Relaxed structures from a DFT study of interstitial Cl in TiO2 (P42/mnm)

They can include metastable forms and reference structures, such as a clean host or a free molecule. Learned potentials proposed many of the starting structures, and made any amorphous part.

A periodic cell (ClO52Ti26, net moment 1 μB), relaxed in DD-RSH-CAM:
79
Lattice="9.1927 0 -2.9531 0 4.5963 -8.8593 4.5963 9.1927 0" pbc="T T T"
O 8.309 5.432 -10.374
Ti 6.887 6.932 -10.351
O 8.309 10.041 -10.362
Ti 11.421 11.365 -10.265
O 10.119 12.843 -10.323
O 10.214 8.509 -10.162
Ti 9.286 4.578 -8.881
Cl 1.899 5.211 -8.882
O 6.08 5.986 -8.865
O 3.316 7.758 -8.868
O 7.814 7.785 -8.875
Ti 4.602 9.174 -8.864
O 6.041 10.541 -8.856
O 7.823 12.305 -8.85
O 12.374 12.336 -8.868
Ti 4.8 4.602 -8.842
Ti 9.117 9.23 -8.817
O 10.578 10.633 -8.787
O 5.54 3.694 -7.371
O 8.324 5.49 -7.445
Ti 2.297 7.033 -7.353
O 5.536 8.291 -7.372
O 10.092 8.306 -7.382
O 3.718 10.049 -7.375
O 12.932 10.071 -7.386
Ti 6.873 11.462 -7.397
Ti 11.616 11.471 -7.384
O 3.891 5.538 -7.335
Ti 6.919 6.933 -7.348
O 8.304 10.071 -7.321
O 5.395 12.719 -7.337
Ti 9.102 4.635 -5.95
O 1.445 5.997 -5.996
O 10.575 6.039 -5.987
O 3.188 3.193 -5.914
O 7.822 3.18 -5.891
Ti 4.587 4.602 -5.944
O 6.085 5.985 -5.892
O 3.217 7.807 -5.9
O 7.826 7.761 -5.9
Ti 4.657 9.201 -5.881
Ti 9.266 9.184 -5.888
O 6.043 10.554 -5.872
O 10.631 10.583 -5.887
O 10.216 3.915 -4.619
O 0.893 3.686 -4.462
Ti 11.359 6.778 -4.468
Ti 2.33 2.295 -4.444
Ti 6.823 2.3 -4.427
O 5.51 3.677 -4.413
O 3.738 5.492 -4.437
O 8.328 5.464 -4.414
Ti 6.965 6.83 -4.433
Ti 2.341 6.953 -4.415
O 5.513 8.278 -4.423
O 10.105 8.252 -4.445
O 12.91 10.02 -4.419
O 8.334 10.072 -4.417
O 6.077 1.378 -2.967
O 10.187 2.436 -2.96
O 3.21 3.208 -2.99
O 7.785 3.212 -2.952
Ti 9.3 4.405 -2.958
Ti 4.627 4.637 -2.977
O 10.578 5.932 -2.955
O 6.044 5.957 -2.975
O 12.289 7.664 -2.961
O 3.174 7.755 -2.97
Ti 13.444 9.004 -2.968
O 1.451 1.405 -2.9
O 7.794 7.778 -2.922
Ti 4.678 9.102 -2.918
Ti 9.158 9.186 -2.917
O 3.902 0.937 -1.53
Ti 2.295 2.445 -1.532
O 5.518 3.687 -1.491
O 3.711 5.456 -1.487
Ti 6.961 6.797 -1.476
O 5.383 8.119 -1.542

A periodic cell (ClO52Ti26, charge -1), relaxed in DD-RSH-CAM:
79
Lattice="9.1927 0 -2.9531 0 4.5963 -8.8593 4.5963 9.1927 0" pbc="T T T"
O 10.171 8.341 -10.355
O 8.44 10.035 -10.374
Ti 11.537 11.54 -10.399
O 8.278 5.554 -10.335
Ti 6.823 7.077 -10.325
O 9.944 12.833 -10.201
O 12.368 12.452 -8.952
Ti 4.528 4.666 -8.914
Ti 9.324 4.7 -8.86
O 6.002 6.097 -8.903
O 10.631 6.069 -8.868
O 1.52 6.194 -8.875
O 7.818 7.837 -8.89
O 3.255 7.91 -8.921
Ti 4.504 9.617 -8.911
O 6.119 10.588 -8.913
O 10.625 10.65 -8.884
O 3.794 11.607 -8.889
Ti 9.33 9.187 -8.804
O 7.841 12.391 -8.824
Ti 2.382 7.013 -7.484
O 12.891 10.199 -7.486
Ti 11.438 11.649 -7.465
O 0.852 3.763 -7.398
O 5.533 3.798 -7.397
O 3.719 5.554 -7.391
O 8.32 5.553 -7.402
Ti 6.895 6.967 -7.419
O 10.144 8.335 -7.415
O 5.516 8.386 -7.45
O 8.35 10.121 -7.447
Ti 6.918 11.639 -7.381
O 3.646 10.005 -7.269
O 3.209 3.251 -5.958
Ti 4.712 9.128 -6
O 7.828 3.229 -5.945
Ti 4.647 4.738 -5.938
Ti 9.234 4.737 -5.938
O 6.005 6.085 -5.938
O 10.64 6.064 -5.932
O 3.279 7.797 -5.876
O 7.745 7.87 -5.949
Ti 9.134 9.338 -5.908
O 6.058 10.624 -5.942
O 10.62 10.674 -5.947
O 9.984 8.271 -4.621
Ti 6.92 2.423 -4.505
O 0.923 3.78 -4.487
O 5.539 3.771 -4.515
O 10.143 3.759 -4.499
O 3.749 5.541 -4.456
O 8.35 5.517 -4.477
Ti 2.354 6.932 -4.455
O 8.267 0.919 -4.415
Ti 2.316 2.293 -4.448
Ti 6.948 7.022 -4.406
Ti 11.529 6.997 -4.4
O 5.497 8.386 -4.39
O 8.343 10.121 -4.439
Ti 4.412 9.438 -3.13
O 1.374 1.543 -3.017
O 5.962 1.559 -2.977
O 3.272 3.195 -3.037
O 7.83 3.247 -2.994
Ti 4.599 4.541 -3
Ti 9.312 4.53 -3.045
O 6.114 6.02 -2.967
O 10.612 6.014 -3.002
O 7.914 7.738 -2.994
Ti 9.534 9.145 -2.98
O 3.208 7.89 -2.938
O 11.468 8.462 -2.941
Ti 13.271 9.052 -2.838
O 3.646 5.444 -1.685
O 3.752 0.931 -1.524
Ti 2.38 2.312 -1.465
O 5.526 3.833 -1.5
Ti 7.165 6.65 -1.542
Cl 5.757 8.504 -1.433

A periodic cell (ClO52Ti26, net moment 1 μB), relaxed in DD-RSH-CAM:
79
Lattice="9.1927 0 -2.9531 0 4.5963 -8.8593 4.5963 9.1927 0" pbc="T T T"
O 10.172 8.346 -10.359
O 8.436 10.032 -10.371
Ti 11.576 11.568 -10.376
O 8.323 5.611 -10.285
Ti 6.873 7.039 -10.321
O 9.94 12.853 -10.234
Ti 4.532 4.653 -8.917
O 6.011 6.066 -8.897
O 10.634 6.071 -8.854
O 1.402 6.154 -8.868
O 3.238 7.812 -8.916
O 7.816 7.837 -8.878
Ti 4.569 9.29 -8.91
O 6.055 10.588 -8.911
O 10.639 10.664 -8.909
O 12.397 12.464 -8.938
Ti 9.311 4.642 -8.837
Ti 9.326 9.192 -8.817
O 7.838 12.364 -8.838
O 12.883 10.191 -7.52
O 0.896 3.808 -7.394
O 5.517 3.79 -7.403
O 3.694 5.528 -7.393
O 8.331 5.551 -7.387
Ti 2.328 6.947 -7.447
Ti 6.929 6.908 -7.412
O 5.506 8.333 -7.449
O 10.136 8.345 -7.403
O 3.701 10.041 -7.381
O 8.347 10.115 -7.448
Ti 6.904 11.625 -7.412
Ti 11.416 11.632 -7.434
O 3.206 3.232 -5.954
Ti 4.692 9.17 -6.011
O 10.62 10.676 -5.956
O 7.816 3.239 -5.947
Ti 4.64 4.724 -5.942
Ti 9.228 4.725 -5.914
O 6.007 6.057 -5.94
O 10.659 6.075 -5.911
O 3.249 7.811 -5.906
O 7.755 7.859 -5.946
Ti 9.12 9.32 -5.917
O 6.043 10.626 -5.948
O 10.005 8.301 -4.584
O 8.291 0.959 -4.455
Ti 2.334 2.312 -4.467
Ti 6.897 2.451 -4.481
O 0.936 3.782 -4.469
O 5.511 3.761 -4.493
O 10.147 3.764 -4.484
O 8.363 5.514 -4.466
Ti 2.342 6.948 -4.465
O 3.739 5.541 -4.445
Ti 6.927 7.03 -4.403
Ti 11.529 7.028 -4.434
O 5.486 8.387 -4.426
O 8.328 10.117 -4.429
Ti 4.41 9.441 -3.142
O 5.981 1.515 -2.977
O 1.355 1.553 -3.035
O 3.244 3.202 -3.007
O 7.829 3.241 -2.991
Ti 4.552 4.588 -2.992
Ti 9.334 4.572 -3.032
O 6.082 6.007 -2.975
O 10.656 6.058 -3
O 7.897 7.726 -3.009
O 3.215 7.897 -2.954
Ti 9.445 9.166 -2.978
Ti 8.842 0.066 -2.859
O 11.605 8.49 -2.872
O 3.687 5.435 -1.579
O 3.719 0.922 -1.529
Ti 2.322 2.273 -1.496
O 5.525 3.771 -1.506
Ti 7.108 6.605 -1.522
Cl 5.809 8.529 -1.503
O 3.808 7.293 -0.112
